Tetragonal KLiH2O2 from first principles

This crystal was built from NaLiH2O2 (P-4m2; itself made from LiOH by substitution) by replacing Na by K.

VASP relaxed the cell in PBE+D3(BJ), with PBE PAW potentials (H, Li_sv, O, K_sv), a 520 eV cutoff, Gaussian smearing of 0.1 eV. That geometry also served for the hybrid HSE06@PBE (GPAW) and r2SCAN+D4 (VASP).

Computing times, on virtual CPUs of a shared server
Method | k-points | One run
PBE+D3(BJ) (VASP) | 9×9×12 | not given
r2SCAN+D4 (VASP) | 9×9×12 | not given
HSE06@PBE (GPAW) | 5×5×7 | 3.7 min on 2 CPUs
One run is the wall time to compute the 6-atom cell from scratch, at fixed geometry with those k-points, plus any analysis of its bands, orbitals and charges, which differs between methods.

A machine-learned potential finds that this structure, once disturbed, distorts and gains at least 200 meV per atom.

The crystal is tetragonal (P-4m2). Its primitive cell in extended XYZ format, in Å:
6
Lattice="4.6899 0 0 0 4.6899 0 0 0 3.1497" pbc="T T T"
H 0 2.345 1.813
H 2.345 0 1.337
Li 0 0 0
O 0 2.345 0.838
O 2.345 0 2.311
K 2.345 2.345 0

Property | Method and value
Band gap (eV) | PBE+D3(BJ) gives 3.38, HSE06@PBE gives 5.10, r2SCAN+D4 gives 4.08
Formation energy (eV/atom) | PBE+D3(BJ) gives −1.288
Volume per atom (Å³) | PBE+D3(BJ) gives 11.55
Harmonic-mean electron mass (m_e) | PBE+D3(BJ) gives 0.540

In PBE+D3(BJ) the gap is direct; the valence edge is mainly O p; the conduction edge is mainly O s and Li s.